Relaxed structures from a DFT study of Cl on N's site in BN (F-43m)

They can include metastable forms, forms that only their symmetry keeps from distorting, and reference structures, such as a clean host or a free molecule. Many lattices were held, and may come from another functional.

A supercell with the defect (32 B, 1 Cl and 31 N atoms, charge +1, net moment 1 μB), relaxed in r2SCAN:
64
Lattice="0 7.2267 0 -7.2267 0 0 0 0 7.2267" pbc="T T T"
Cl -6.317 0.91 0.897
N -2.713 0.904 0.902
N -4.482 2.745 0.916
N -0.925 2.729 0.915
N -6.323 4.514 0.902
N -2.705 4.522 0.902
N -4.498 6.302 0.915
N -0.929 6.298 0.896
B -1.823 0.001 1.806
B -3.603 1.815 1.805
B -5.412 3.624 1.805
B -1.826 3.636 1.81
B -3.591 5.401 1.81
B 0.001 5.404 1.806
B -0.152 1.951 1.959
B -5.276 7.074 1.959
N -4.498 0.891 2.731
N -0.929 0.91 2.735
N -6.336 2.729 2.731
N -2.713 2.713 2.712
N -4.514 4.514 2.712
N -0.906 4.521 2.712
N -6.317 6.298 2.735
N -2.706 6.32 2.712
B 0.001 0.001 3.629
B -5.416 1.811 3.622
B -1.826 1.816 3.632
B -3.611 3.615 3.606
B -0.004 3.636 3.632
B -5.411 5.401 3.632
B -1.807 5.42 3.613
B -3.591 7.223 3.632
N -6.323 0.904 4.519
N -2.705 0.904 4.511
N -4.513 2.714 4.492
N -0.906 2.713 4.519
N -6.323 4.522 4.511
N -2.71 4.517 4.516
N -4.514 6.321 4.519
N -0.906 6.32 4.512
B -5.412 0.001 5.409
B -7.226 1.815 5.409
B -3.601 1.825 5.407
B -5.402 3.626 5.407
B -1.8 3.615 5.418
B -3.611 5.427 5.418
B -0.004 5.401 5.397
B -1.826 7.223 5.397
N -4.482 0.89 6.288
N -0.925 0.891 6.304
N -6.337 2.745 6.288
N -2.686 2.714 6.319
N -4.513 4.541 6.319
N -0.906 4.514 6.32
N -6.336 6.302 6.304
N -2.713 6.321 6.32
B -5.094 2.133 6.9
B -0.152 7.074 7.082
B -3.603 0.001 7.218
B -1.816 1.811 7.222
B -7.226 3.624 7.218
B -3.601 3.626 7.208
B -5.416 5.411 7.222
B -1.826 5.401 7.217

A supercell with the defect (108 B, 1 Cl and 107 N atoms, charge +1, net moment 1 μB), relaxed in r2SCAN:
216
Lattice="0 10.84 0 -10.84 0 0 0 0 10.84" pbc="T T T"
B -1.83 1.805 0.001
B -9.035 9.01 0.001
Cl -9.932 0.908 0.898
N -6.321 0.905 0.901
N -2.717 0.902 0.905
N -8.09 2.75 0.914
N -4.514 2.713 0.905
N -0.93 2.731 0.918
N -9.935 4.519 0.901
N -6.306 4.534 0.901
N -2.718 4.525 0.905
N -8.127 6.326 0.905
N -4.514 6.326 0.903
N -0.905 6.322 0.903
N -9.938 8.123 0.905
N -6.315 8.122 0.905
N -2.721 8.119 0.903
N -8.109 9.91 0.918
N -4.518 9.935 0.903
N -0.936 9.904 0.896
B -7.209 1.814 1.804
B -3.623 1.812 1.811
B -9.026 3.631 1.804
B -5.416 3.622 1.805
B -1.837 3.643 1.818
B -7.219 5.424 1.805
B -3.619 5.426 1.808
B -0.001 5.424 1.808
B -9.028 7.217 1.811
B -5.414 7.221 1.808
B -1.812 7.22 1.807
B -7.197 9.003 1.818
B -3.62 9.028 1.807
B -0.002 9.006 1.809
B -5.416 10.839 1.808
B -1.834 10.838 1.809
B -0.159 1.951 1.965
B -8.889 10.681 1.965
N -8.109 0.889 2.737
N -4.518 0.903 2.711
N -0.936 0.911 2.742
N -9.951 2.731 2.737
N -6.321 2.71 2.711
N -2.721 2.716 2.718
N -8.13 4.519 2.711
N -4.517 4.52 2.712
N -0.91 4.526 2.717
N -9.937 6.322 2.711
N -6.32 6.323 2.712
N -2.712 6.325 2.712
N -8.124 8.119 2.718
N -4.515 8.128 2.712
N -0.904 8.127 2.711
N -9.929 9.904 2.742
N -6.314 9.93 2.717
N -2.713 9.936 2.711
B -3.62 -0.001 3.618
B -9.035 1.805 3.637
B -5.417 1.81 3.616
B -1.841 1.817 3.648
B -7.225 3.615 3.613
B -3.622 3.621 3.62
B -0.012 3.643 3.644
B -9.03 5.423 3.616
B -5.419 5.421 3.615
B -1.813 5.427 3.62
B -7.219 7.218 3.62
B -3.614 7.226 3.616
B -0.001 7.22 3.618
B -9.024 8.999 3.648
B -5.413 9.027 3.62
B -1.809 9.031 3.616
B -7.197 10.829 3.644
B -0.002 10.838 3.641
N -9.938 0.902 4.523
N -6.315 0.902 4.524
N -2.721 0.904 4.527
N -8.131 2.709 4.516
N -4.518 2.712 4.518
N -0.912 2.716 4.528
N -9.938 4.525 4.524
N -6.323 4.517 4.515
N -2.713 4.52 4.519
N -8.128 6.322 4.518
N -4.516 6.324 4.517
N -0.905 6.325 4.518
N -9.936 8.119 4.527
N -6.32 8.127 4.519
N -2.71 8.13 4.516
N -8.124 9.928 4.528
N -4.515 9.935 4.518
N -0.904 9.936 4.519
B -1.812 -0.001 5.426
B -7.221 1.808 5.423
B -3.619 1.809 5.426
B -0.005 1.812 5.429
B -9.032 3.619 5.423
B -5.419 3.616 5.419
B -1.813 3.621 5.428
B -7.224 5.421 5.419
B -3.615 5.422 5.422
B -0.002 5.426 5.425
B -9.031 7.221 5.426
B -5.418 7.225 5.422
B -1.809 7.226 5.42
B -7.219 9.027 5.428
B -3.614 9.031 5.42
B -0.001 9.029 5.426
B -9.028 10.835 5.429
B -5.414 10.838 5.425
N -8.127 0.902 6.321
N -4.514 0.903 6.321
N -0.905 0.903 6.324
N -9.938 2.713 6.321
N -6.318 2.713 6.317
N -2.712 2.712 6.324
N -8.128 4.522 6.317
N -4.516 4.518 6.322
N -0.906 4.52 6.324
N -9.937 6.326 6.321
N -6.322 6.324 6.322
N -2.711 6.324 6.323
N -8.128 8.128 6.324
N -4.516 8.129 6.323
N -0.905 8.128 6.322
N -9.937 9.935 6.324
N -6.32 9.934 6.324
N -2.712 9.935 6.322
B -7.218 0.002 7.223
B -9.025 1.815 7.215
B -5.412 1.809 7.218
B -1.81 1.81 7.223
B -10.839 3.622 7.223
B -7.22 3.62 7.213
B -3.613 3.616 7.225
B -9.032 5.428 7.218
B -5.418 5.422 7.225
B -1.808 5.421 7.226
B -7.224 7.228 7.225
B -3.615 7.225 7.224
B -0.002 7.221 7.22
B -9.03 9.03 7.223
B -5.419 9.032 7.226
B -1.813 9.027 7.219
B -3.619 10.838 7.22
B -0.001 10.839 7.223
N -9.935 0.905 8.127
N -6.306 0.905 8.112
N -2.718 0.902 8.121
N -8.12 2.72 8.098
N -4.51 2.713 8.124
N -0.905 2.71 8.127
N -9.935 4.534 8.112
N -6.319 4.521 8.125
N -2.709 4.517 8.13
N -8.128 6.33 8.124
N -4.516 6.324 8.128
N -0.906 6.323 8.127
N -9.938 8.122 8.121
N -6.323 8.131 8.13
N -2.713 8.127 8.126
N -8.13 9.935 8.127
N -4.517 9.934 8.127
N -0.91 9.93 8.121
B -9.026 0.003 9.016
B -5.416 0.001 9.025
B -10.837 1.814 9.016
B -7.203 1.827 9.009
B -3.617 1.808 9.028
B -9.013 3.637 9.009
B -5.406 3.62 9.026
B -1.806 3.615 9.031
B -10.839 5.424 9.025
B -7.22 5.434 9.026
B -3.613 5.421 9.03
B -9.032 7.223 9.028
B -5.419 7.228 9.03
B -1.813 7.218 9.026
B -7.225 9.034 9.031
B -3.622 9.027 9.026
B -0.012 9.003 9.004
B -1.837 10.829 9.004
N -8.09 0.892 9.897
N -4.514 0.902 9.934
N -0.93 0.889 9.916
N -9.948 2.75 9.897
N -6.291 2.72 9.927
N -2.709 2.709 9.938
N -8.12 4.549 9.927
N -4.51 4.522 9.934
N -0.905 4.519 9.936
N -9.938 6.326 9.934
N -6.318 6.33 9.934
N -2.712 6.322 9.935
N -8.131 8.131 9.938
N -4.518 8.128 9.935
N -0.912 8.119 9.93
N -9.951 9.91 9.916
N -6.321 9.935 9.936
N -2.721 9.928 9.93
B -8.698 2.142 10.504
B -0.159 10.681 10.695
B -7.209 0.003 10.833
B -5.409 1.815 10.832
B -10.837 3.631 10.833
B -7.203 3.637 10.82
B -3.617 3.619 10.839
B -9.025 5.431 10.832
B -5.412 5.428 10.838
B -1.81 5.423 10.837
B -7.221 7.223 10.839
B -3.619 7.221 10.837
B -0.005 7.217 10.835
B -5.417 9.03 10.837
B -1.841 8.999 10.83
B -3.623 10.835 10.835

A supercell with the defect (32 B, 1 Cl and 31 N atoms, charge +1, net moment 1 μB), relaxed in HSE06 with r2SCAN's correction to the forces for the k-mesh:
64
Lattice="0 7.1949 0 -7.1949 0 0 0 0 7.1949" pbc="T T T"
Cl -6.29 0.905 0.893
N -2.701 0.9 0.898
N -4.463 2.732 0.911
N -0.921 2.717 0.91
N -6.295 4.494 0.898
N -2.693 4.502 0.898
N -4.478 6.274 0.91
N -0.926 6.269 0.894
B -1.815 0 1.798
B -3.587 1.806 1.798
B -5.389 3.608 1.798
B -1.818 3.619 1.802
B -3.576 5.377 1.802
B 0 5.38 1.798
B -0.151 1.942 1.949
B -5.253 7.044 1.949
N -4.478 0.889 2.719
N -0.925 0.905 2.724
N -6.306 2.717 2.719
N -2.7 2.701 2.7
N -4.494 4.495 2.7
N -0.902 4.5 2.701
N -6.29 6.269 2.724
N -2.695 6.293 2.701
B 0 0 3.613
B -5.392 1.803 3.606
B -1.817 1.808 3.616
B -3.595 3.6 3.59
B -0.004 3.619 3.616
B -5.387 5.378 3.616
B -1.799 5.396 3.597
B -3.576 7.191 3.616
N -6.295 0.9 4.499
N -2.693 0.9 4.491
N -4.493 2.702 4.473
N -0.902 2.701 4.498
N -6.295 4.502 4.491
N -2.698 4.497 4.496
N -4.494 6.293 4.498
N -0.902 6.293 4.493
B -5.389 0.001 5.385
B -3.584 1.817 5.382
B 0.001 1.806 5.385
B -5.378 3.611 5.382
B -1.792 3.6 5.394
B -3.595 5.403 5.394
B -0.004 5.377 5.374
B -1.818 7.191 5.374
N -4.463 0.887 6.261
N -0.921 0.888 6.276
N -6.308 2.732 6.261
N -2.675 2.702 6.291
N -4.493 4.52 6.291
N -0.902 4.495 6.292
N -6.306 6.274 6.276
N -2.7 6.293 6.292
B -5.073 2.121 6.872
B -0.151 7.044 7.051
B -3.587 0.001 7.187
B -1.808 1.803 7.19
B -3.584 3.611 7.177
B 0.001 3.608 7.187
B -5.392 5.387 7.19
B -1.817 5.378 7.185

A supercell with the defect (32 B, 1 Cl and 31 N atoms, charge +1, net moment 1 μB), relaxed in PBEsol with r2SCAN's correction to the forces for the k-mesh:
64
Lattice="0 7.2134 0 -7.2134 0 0 0 0 7.2134" pbc="T T T"
Cl -6.327 0.887 0.916
N -2.702 0.905 0.898
N -4.487 2.727 0.894
N -0.927 2.737 0.9
N -6.308 4.512 0.898
N -2.703 4.51 0.897
N -4.476 6.286 0.9
N -0.923 6.29 0.89
B -1.804 0.002 1.801
B -3.59 1.812 1.802
B -5.401 3.623 1.802
B -1.816 3.631 1.806
B -7.211 5.409 1.801
B -3.582 5.397 1.806
B -0.189 2.015 1.992
B -5.198 7.024 1.992
N -4.476 0.903 2.73
N -0.923 0.913 2.726
N -6.311 2.737 2.73
N -2.709 2.713 2.704
N -4.5 4.505 2.704
N -0.901 4.52 2.703
N -6.301 6.29 2.726
N -2.694 6.313 2.703
B -7.211 0.002 3.607
B -5.4 1.814 3.614
B -1.817 1.822 3.62
B -3.601 3.612 3.6
B -0.003 3.631 3.619
B -5.392 5.397 3.62
B -1.795 5.418 3.598
B -3.582 7.21 3.619
N -6.308 0.905 4.505
N -2.703 0.906 4.506
N -4.502 2.712 4.503
N -0.901 2.713 4.512
N -6.307 4.51 4.506
N -2.701 4.512 4.504
N -4.5 6.312 4.512
N -0.901 6.313 4.497
B -5.401 0.001 5.393
B -7.212 1.812 5.393
B -3.584 1.817 5.387
B -5.397 3.63 5.387
B -1.797 3.612 5.404
B -3.602 5.416 5.404
B -0.003 5.397 5.385
B -1.816 7.21 5.385
N -4.487 0.909 6.29
N -0.927 0.903 6.279
N -6.304 2.727 6.29
N -2.7 2.712 6.304
N -4.502 4.513 6.304
N -0.901 4.505 6.303
N -6.311 6.286 6.279
N -2.709 6.312 6.303
B -0.189 7.025 7.001
B -5.255 1.958 7.058
B -3.59 0.001 7.204
B -1.811 1.814 7.202
B -7.212 3.623 7.204
B -3.584 3.63 7.2
B -5.4 5.402 7.202
B -1.817 5.397 7.195
